Relaxed structures: MgHgSeTe

The amount of P in MgHgSeTe was varied, by putting it in place of one Te atom in cells of 32 and 16 atoms. In each cell the atoms and the lattice relaxed.

P substituting for Te in MgHgSeTe (Pmm2), 12.5% P, relaxed in PBEsol (VASP):
{"group": "Fmm2", "cell": {"a": 17.635, "b": 17.747, "c": 12.257}, "sites": [["Hg", "8c", 0, 0.1073, 0.3621], ["Hg", "8c", 0, 0.1259, 0.8863], ["Hg", "16e", 0.249, 0.1248, 0.3861], ["Mg", "8d", 0.1173, 0, 0.1235], ["Mg", "8d", 0.1253, 0, 0.6115], ["Mg", "16e", 0.1233, 0.2483, 0.6127], ["P", "4a", 0, 0, 0.2382], ["Se", "16e", 0.1209, 0.1242, 0.503], ["Se", "16e", 0.1254, 0.1243, 0.0104], ["Te", "4a", 0, 0, 0.7496], ["Te", "8b", 0.25, 0.25, 0.2479], ["Te", "8c", 0, 0.2478, 0.252], ["Te", "8d", 0.2492, 0, 0.2484]]}

P substituting for Te in MgHgSeTe (Pmm2), 25% P, relaxed in PBEsol (VASP):
16
Lattice="-6.2779 -4.3702 4.2695 6.2779 4.3702 4.2695 -6.2779 4.3702 -4.2695" pbc="T T T"
Te -4.707 4.37 -2.135
Se -7.901 2.098 -0.009
Se -1.623 2.272 0.009
Se -1.623 6.468 0.009
Hg -6.164 0 0.334
Mg -3.094 -2.094 2.135
P -4.499 0 2.135
Mg -3.094 2.094 2.135
Mg -9.297 2.218 2.135
Te -4.706 4.37 2.135
Te 1.524 4.37 2.135
Hg -6.164 0 3.936
Hg -0.255 0 4.279
Se -1.623 2.272 4.26
Hg 6.023 4.37 4.26
Mg -3.019 2.152 6.404
